Relaxed structures: InAlO3

A uniaxial stress strained InAlO3 along [010]. Positive strain is tensile. Indices refer to the conventional cell of the ordered crystal (Cc). The atoms and the rest of the lattice relaxed, so that the only stress is the imposed one.

InAlO3 (Cc), -1.5% uniaxial strain along [010], relaxed in PBE (VASP):
{"group": "Cc", "cell": {"a": 9.958, "b": 6.043, "c": 5.462, "beta": 110.51}, "sites": [["Al", "4a", 0.3214, 0.3794, 0.4545], ["In", "4a", 0.1504, 0.1269, 0.8439], ["O", "4a", 0.0084, 0.0899, 0.0483], ["O", "4a", 0.2555, 0.3968, 0.1003], ["O", "4a", 0.2643, 0.1425, 0.5807]]}

InAlO3 (Cc), +1.5% uniaxial strain along [010], relaxed in PBE (VASP):
{"group": "Cc", "cell": {"a": 9.828, "b": 6.227, "c": 5.437, "beta": 110.85}, "sites": [["Al", "4a", 0.3194, 0.3815, 0.4539], ["In", "4a", 0.1532, 0.1248, 0.8477], ["O", "4a", 0.0093, 0.0877, 0.0505], ["O", "4a", 0.2532, 0.3978, 0.0968], ["O", "4a", 0.2649, 0.1468, 0.5789]]}

InAlO3 (Cc), +3% uniaxial strain along [010], relaxed in PBE (VASP):
{"group": "Cc", "cell": {"a": 9.76, "b": 6.319, "c": 5.424, "beta": 111.0}, "sites": [["Al", "4a", 0.3183, 0.3825, 0.4535], ["In", "4a", 0.1547, 0.1239, 0.8494], ["O", "4a", 0.0098, 0.0866, 0.0516], ["O", "4a", 0.2519, 0.3983, 0.0951], ["O", "4a", 0.2653, 0.1486, 0.5781]]}

InAlO3 (Cc), +3% uniaxial strain along [010], other dimensions held, relaxed in PBE (VASP):
{"group": "Cc", "cell": {"a": 9.895, "b": 6.319, "c": 5.45, "beta": 110.69}, "sites": [["Al", "4a", 0.3197, 0.3831, 0.4542], ["In", "4a", 0.1538, 0.1228, 0.8499], ["O", "4a", 0.0093, 0.0871, 0.0509], ["O", "4a", 0.2551, 0.3961, 0.0968], ["O", "4a", 0.2621, 0.1508, 0.576]]}
